Relaxed structures: Nb3Sb

Biaxial strain was applied to Nb3Sb in the (001) plane. Positive strain is tensile. The atoms and the rest of the lattice relaxed, so that the only stress is the imposed one.

Nb3Sb (Pm-3n), relaxed in LDA:
{"group": "Pm-3n", "cell": {"a": 5.203}, "sites": [["Nb", "6c", 0, 0.5, 0.25], ["Sb", "2a", 0, 0, 0]]}

Nb3Sb (Pm-3n), -1.2% biaxial strain in the (001) plane, relaxed in LDA:
{"group": "P4_2/mmc", "cell": {"a": 5.14, "c": 5.245}, "sites": [["Nb", "2e", 0, 0, 0.25], ["Nb", "4k", 0.2491, 0.5, 0.5], ["Sb", "2c", 0, 0.5, 0]]}

Nb3Sb (Pm-3n), -2.4% biaxial strain in the (001) plane, relaxed in LDA:
{"group": "P4_2/mmc", "cell": {"a": 5.078, "c": 5.29}, "sites": [["Nb", "2e", 0, 0, 0.25], ["Nb", "4k", 0.2481, 0.5, 0.5], ["Sb", "2c", 0, 0.5, 0]]}

Nb3Sb (Pm-3n), -3.6% biaxial strain in the (001) plane, relaxed in LDA:
{"group": "P4_2/mmc", "cell": {"a": 5.015, "c": 5.339}, "sites": [["Nb", "2e", 0, 0, 0.25], ["Nb", "4k", 0.2471, 0.5, 0.5], ["Sb", "2c", 0, 0.5, 0]]}

Nb3Sb (Pm-3n), -3.6% biaxial strain in the (001) plane, other dimensions held, relaxed in LDA:
{"group": "P4_2/mmc", "cell": {"a": 5.015, "c": 5.203}, "sites": [["Nb", "2e", 0, 0, 0.25], ["Nb", "4k", 0.2484, 0.5, 0.5], ["Sb", "2c", 0, 0.5, 0]]}
